Relaxed structures: Co3InSnS2

Biaxial strain was applied to Co3InSnS2 in the (11-20) plane. Positive strain is tensile. Indices refer to the conventional cell of the ordered crystal (R-3m). The atoms and the rest of the lattice relaxed, so that the only stress is the imposed one.

Co3InSnS2 (R-3m), -1.5% biaxial strain in the (11-20) plane, relaxed in PBE (GPAW):
{"group": "C2/m", "cell": {"a": 9.048, "b": 5.354, "c": 5.395, "beta": 123.99}, "sites": [["Co", "2b", 0, 0.5, 0], ["Co", "4e", 0.25, 0.25, 0], ["In", "2d", 0, 0.5, 0.5], ["S", "4i", 0.2183, 0, 0.6587], ["Sn", "2a", 0, 0, 0]]}

Co3InSnS2 (R-3m), +1.5% biaxial strain in the (11-20) plane, relaxed in PBE (GPAW):
{"group": "C2/m", "cell": {"a": 9.324, "b": 5.261, "c": 5.56, "beta": 123.99}, "sites": [["Co", "2b", 0, 0.5, 0], ["Co", "4e", 0.25, 0.25, 0], ["In", "2d", 0, 0.5, 0.5], ["S", "4i", 0.2235, 0, 0.6671], ["Sn", "2a", 0, 0, 0]]}

Co3InSnS2 (R-3m), +3% biaxial strain in the (11-20) plane, relaxed in PBE (GPAW):
{"group": "C2/m", "cell": {"a": 9.462, "b": 5.224, "c": 5.642, "beta": 123.99}, "sites": [["Co", "2b", 0, 0.5, 0], ["Co", "4e", 0.25, 0.25, 0], ["In", "2d", 0, 0.5, 0.5], ["S", "4i", 0.226, 0, 0.6717], ["Sn", "2a", 0, 0, 0]]}

Co3InSnS2 (R-3m), +3% biaxial strain in the (11-20) plane, other dimensions held, relaxed in PBE (GPAW):
{"group": "C2/m", "cell": {"a": 9.462, "b": 5.304, "c": 5.642, "beta": 123.99}, "sites": [["Co", "2b", 0, 0.5, 0], ["Co", "4e", 0.25, 0.25, 0], ["In", "2d", 0, 0.5, 0.5], ["S", "4i", 0.2258, 0, 0.6732], ["Sn", "2a", 0, 0, 0]]}
